Relaxed structures: GdYBr6

Biaxial strain was applied to a sheet of GdYBr6 in its plane. Positive strain is tensile. Only the atoms relaxed in the strained cells.

A sheet of GdYBr6, spin-polarized, relaxed in PBE (VASP):
8
Lattice="7.3057 -0.0079 0 -3.646 6.3309 0 0 0 16.2442" pbc="T T F"
Br 3.151 0.824 6.5
Br -0.855 3.186 6.5
Br 3.193 5.474 6.5
Gd 5.48 1.049 8.122
Y -1.821 5.274 8.122
Br 0.504 0.827 9.744
Br 4.515 3.18 9.744
Br 0.471 5.477 9.744

A sheet of GdYBr6, -1% biaxial strain in its plane, spin-polarized, relaxed in PBE (VASP):
8
Lattice="7.233 -0.0079 0 -3.6097 6.2679 0 0 0 16.2442" pbc="T T F"
Br 3.105 0.842 6.494
Br -0.816 3.154 6.494
Br 3.147 5.394 6.494
Gd 5.426 1.038 8.122
Y -1.803 5.222 8.122
Br 0.514 0.845 9.75
Br 4.439 3.149 9.75
Br 0.482 5.396 9.75

A sheet of GdYBr6, -0.5% biaxial strain in its plane, spin-polarized, relaxed in PBE (VASP):
8
Lattice="7.2695 -0.0079 0 -3.6279 6.2995 0 0 0 16.2442" pbc="T T F"
Br 3.128 0.833 6.497
Br -0.835 3.17 6.497
Br 3.17 5.434 6.497
Gd 5.453 1.043 8.122
Y -1.812 5.248 8.122
Br 0.509 0.836 9.747
Br 4.477 3.164 9.747
Br 0.477 5.437 9.747

A sheet of GdYBr6, +0.5% biaxial strain in its plane, spin-polarized, relaxed in PBE (VASP):
8
Lattice="7.3426 -0.008 0 -3.6644 6.3629 0 0 0 16.2442" pbc="T T F"
Br 3.175 0.814 6.502
Br -0.875 3.202 6.502
Br 3.218 5.516 6.502
Gd 5.508 1.054 8.122
Y -1.83 5.301 8.122
Br 0.498 0.817 9.742
Br 4.554 3.196 9.742
Br 0.466 5.519 9.742

A sheet of GdYBr6, +1% biaxial strain in its plane, spin-polarized, relaxed in PBE (VASP):
8
Lattice="7.3791 -0.008 0 -3.6826 6.3945 0 0 0 16.2442" pbc="T T F"
Br 3.2 0.803 6.504
Br -0.897 3.218 6.504
Br 3.243 5.559 6.504
Gd 5.535 1.059 8.122
Y -1.839 5.327 8.122
Br 0.492 0.806 9.74
Br 4.594 3.212 9.74
Br 0.459 5.562 9.74
